Relaxed structures: Nb10C7

Films of Nb10C7 were cut with (010) or (110) faces. Each has the bulk's composition, and bare surfaces. The in-plane lattice was held at the bulk's, and all atoms relaxed.

Nb10C7 (C2/m), relaxed in PBEsol (Quantum ESPRESSO):
{"group": "C2/m", "cell": {"a": 5.425, "b": 15.533, "c": 5.439, "beta": 109.59}, "sites": [["C", "2a", 0, 0, 0], ["C", "4g", 0, 0.3992, 0], ["C", "4h", 0, 0.101, 0.5], ["C", "4h", 0, 0.3003, 0.5], ["Nb", "4i", 0.237, 0, 0.7634], ["Nb", "8j", 0.2439, 0.3039, 0.2678], ["Nb", "8j", 0.2493, 0.1021, 0.2417]]}

The (010) surface of Nb10C7 (C2/m), 15.5 Å film, relaxed in PBEsol (Quantum ESPRESSO):
34
Lattice="5.4388 -0.0001 0 -1.8189 5.1109 0 0 0 26.9709" pbc="T T F"
C 2.719 0 6.563
Nb 1.058 1.163 6.646
Nb 2.562 3.947 6.646
C 0 0 8.013
Nb 3.659 1.323 8.011
C 1.81 2.555 8
Nb -0.039 3.788 8.011
Nb 0.817 1.339 9.599
C -0.909 2.555 9.622
Nb 2.803 3.772 9.599
C 0 0 11.162
Nb 3.663 1.276 11.2
C 1.81 2.555 11.17
Nb -0.043 3.835 11.2
C 2.719 0 12.712
Nb 1.009 1.247 12.658
Nb 2.611 3.863 12.658
Nb 3.52 1.308 14.313
C 1.81 2.555 14.259
Nb 0.1 3.803 14.313
C 2.719 0 15.801
Nb 0.866 1.279 15.771
C -0.909 2.555 15.809
Nb 2.753 3.832 15.771
C 0 0 17.349
Nb 3.713 1.217 17.372
Nb -0.093 3.894 17.372
C 2.719 0 18.971
Nb 0.87 1.232 18.96
C -0.909 2.555 18.958
Nb 2.75 3.878 18.96
Nb 3.471 1.392 20.325
Nb 0.149 3.719 20.325
C 1.81 2.555 20.408

The (110) surface of Nb10C7 (C2/m), 9.7 Å film, relaxed in PBEsol (Quantum ESPRESSO):
34
Lattice="5.4388 0 0 -0.9095 8.176 0 0 0 22.2471" pbc="T T F"
Nb 0.248 4.184 6.629
C 3.632 7.591 6.92
Nb 2.694 2.66 7.138
C 0.913 5.943 7.271
Nb -0.083 1.177 7.598
Nb 1.841 7.848 7.853
C 0.949 3.105 8.224
Nb 4.602 6.459 8.345
C 3.598 1.596 8.696
Nb 1.736 4.947 9.023
C 0.868 0.116 9.147
Nb 4.499 3.527 9.379
Nb 1.887 2.009 9.86
C 0.012 5.346 10.162
Nb 4.44 0.474 10.38
C 2.73 3.879 10.651
Nb 0.757 7.314 10.864
Nb 3.755 5.654 11.383
C 2.691 0.914 11.596
Nb 0.981 4.318 11.867
C 4.5 7.622 12.085
Nb 3.534 2.783 12.387
Nb 0.922 1.266 12.868
C 4.553 4.676 13.1
Nb 2.776 8.021 13.224
C 1.823 3.196 13.552
Nb -0.09 6.509 13.902
C 4.472 1.687 14.023
Nb 2.671 5.121 14.394
Nb 0.066 3.615 14.649
C 3.599 7.025 14.976
Nb 2.728 2.132 15.109
C 0.88 5.377 15.327
Nb 5.174 0.608 15.619
